Relaxed structures: YB2

In YB2, a fraction x of the Y atoms was replaced by Zr. Every composition used one cell of 12 atoms with 4 of these sites, and the atoms and the lattice relaxed.

Y3ZrB8 (P6/mmm), relaxed in PBE (Quantum ESPRESSO):
{"group": "P6/mmm", "cell": {"a": 6.536, "c": 3.762}, "sites": [["B", "2d", "1/3", "2/3", 0.5], ["B", "6m", 0.1623, 0.3247, 0.5], ["Y", "3f", 0, 0.5, 0], ["Zr", "1a", 0, 0, 0]]}

YZrB4 (Pmmm), relaxed in PBEsol (VASP):
{"group": "Pmmm", "cell": {"a": 3.206, "b": 3.649, "c": 5.592}, "sites": [["B", "2r", 0, 0.5, 0.3245], ["B", "2t", 0.5, 0.5, 0.1608], ["Y", "1d", 0.5, 0, 0.5], ["Zr", "1a", 0, 0, 0]]}

YZrB4 (Pmmm), relaxed in PBE (Quantum ESPRESSO):
{"group": "Pmmm", "cell": {"a": 3.222, "b": 3.684, "c": 5.625}, "sites": [["B", "2r", 0, 0.5, 0.3236], ["B", "2t", 0.5, 0.5, 0.1605], ["Y", "1d", 0.5, 0, 0.5], ["Zr", "1a", 0, 0, 0]]}

YZr3B8 (P6/mmm), relaxed in PBE (Quantum ESPRESSO):
{"group": "P6/mmm", "cell": {"a": 6.403, "c": 3.608}, "sites": [["B", "2d", "1/3", "2/3", 0.5], ["B", "6m", 0.1694, 0.3388, 0.5], ["Y", "1a", 0, 0, 0], ["Zr", "3f", 0, 0.5, 0]]}
